Relaxed structures: Fe2CoNi

Biaxial strain was applied to Fe2CoNi in the (11-20) plane. Positive strain is tensile. The atoms and the rest of the lattice relaxed, so that the only stress is the imposed one.

Fe2CoNi (P-6m2), -1% biaxial strain in the (11-20) plane, spin-polarized, relaxed in PBEsol (VASP):
{"group": "Amm2", "cell": {"a": 8.033, "b": 2.474, "c": 4.207}, "sites": [["Co", "2b", 0.5, 0, 0.996], ["Fe", "4c", 0.2514, 0, 0.3364], ["Ni", "2a", 0, 0, 0.9978]]}

Fe2CoNi (P-6m2), +1% biaxial strain in the (11-20) plane, spin-polarized, relaxed in PBEsol (VASP):
{"group": "Amm2", "cell": {"a": 8.195, "b": 2.433, "c": 4.292}, "sites": [["Co", "2b", 0.5, 0, 0.9926], ["Fe", "4c", 0.2499, 0, 0.6709], ["Ni", "2a", 0, 0, 0.999]]}

Fe2CoNi (P-6m2), +2% biaxial strain in the (11-20) plane, spin-polarized, relaxed in PBEsol (VASP):
{"group": "Amm2", "cell": {"a": 8.276, "b": 2.413, "c": 4.334}, "sites": [["Co", "2b", 0.5, 0, 0.9884], ["Fe", "4c", 0.2492, 0, 0.6737], ["Ni", "2a", 0, 0, 0.9975]]}

Fe2CoNi (P-6m2), +2% biaxial strain in the (11-20) plane, other dimensions held, spin-polarized, relaxed in PBEsol (VASP):
{"group": "Amm2", "cell": {"a": 8.276, "b": 2.453, "c": 4.334}, "sites": [["Co", "2b", 0.5, 0, 0.9896], ["Fe", "4c", 0.2491, 0, 0.672], ["Ni", "2a", 0, 0, 0.9998]]}
